Relaxed structures: TaC

One point defect at a time was put into strained TaC: C vacancy; Ta vacancy; O interstitial. The perfect cell has 32 atoms. Its lattice was held, and the atoms relaxed.

TaC (I4/mmm), under -1.6% of biaxial strain in the (001) plane, relaxed in PBE (VASP):
{"group": "I4/mmm", "cell": {"a": 3.116, "c": 4.509}, "sites": [["C", "2b", 0, 0, 0.5], ["Ta", "2a", 0, 0, 0]]}

A neutral C vacancy in TaC (I4/mmm), under -1.6% of biaxial strain in the (001) plane, 32-atom cell, relaxed in PBE (VASP):
{"group": "I4/mmm", "cell": {"a": 8.814, "c": 9.019}, "sites": [["C", "2b", 0, 0, 0.5], ["C", "4c", 0, 0.5, 0], ["C", "8h", 0.2499, 0.2499, 0], ["C", "16n", 0, 0.2502, 0.2502], ["Ta", "4d", 0, 0.5, 0.25], ["Ta", "4e", 0, 0, 0.2539], ["Ta", "8f", 0.25, 0.25, 0.25], ["Ta", "8i", 0, 0.2519, 0], ["Ta", "8j", 0, 0.2501, 0.5]]}

A neutral Ta vacancy in TaC (I4/mmm), under -1.6% of biaxial strain in the (001) plane, 32-atom cell, relaxed in PBE (VASP):
{"group": "I4/mmm", "cell": {"a": 8.814, "c": 9.019}, "sites": [["C", "4d", 0, 0.5, 0.25], ["C", "4e", 0, 0, 0.2533], ["C", "8f", 0.25, 0.25, 0.25], ["C", "8i", 0, 0.2492, 0], ["C", "8j", 0, 0.2497, 0.5], ["Ta", "2b", 0, 0, 0.5], ["Ta", "4c", 0, 0.5, 0], ["Ta", "8h", 0.245, 0.245, 0], ["Ta", "16n", 0, 0.2466, 0.2434]]}

A neutral O interstitial in TaC (I4/mmm), under -1.6% of biaxial strain in the (001) plane, 32-atom cell, relaxed in PBE (VASP):
33
Lattice="0 -6.2326 -4.5095 6.2326 0 -4.5095 6.2326 0 4.5095" pbc="T T T"
Ta 7.74 -4.627 -6.758
C 6.193 -6.167 -6.728
C 9.322 -6.194 -6.746
O 3.895 -4.627 -5.174
Ta 9.306 -6.2 -4.545
C 7.78 -4.627 -4.504
Ta 6.293 -6.228 -4.414
Ta 6.293 -3.027 -4.414
C 4.894 -4.627 -4.248
Ta 10.925 -4.627 -2.518
C 9.293 -6.203 -2.299
Ta 7.787 -4.627 -2.257
C 9.293 -3.052 -2.299
C 6.2 -6.198 -2.223
C 3.09 -3.06 -2.236
C 6.2 -3.057 -2.223
C 12.425 -3.087 -2.218
Ta 10.858 -1.562 -2.23
Ta 4.625 -1.46 -2.23
Ta 7.725 -1.507 -2.23
Ta 4.669 -4.627 -2.149
Ta 6.194 -6.203 -0.025
C 4.643 -4.627 -0.043
C 7.73 -4.627 0.018
Ta 3.073 -3.054 -0.036
Ta 6.194 -3.051 -0.025
C 1.542 -1.495 0.026
C 4.651 -1.489 0.024
C 7.775 -1.526 0.026
C 10.884 -1.533 0.024
Ta 9.254 -2.963 0.112
Ta 3.021 -0.059 0.112
Ta 7.725 -1.515 2.28
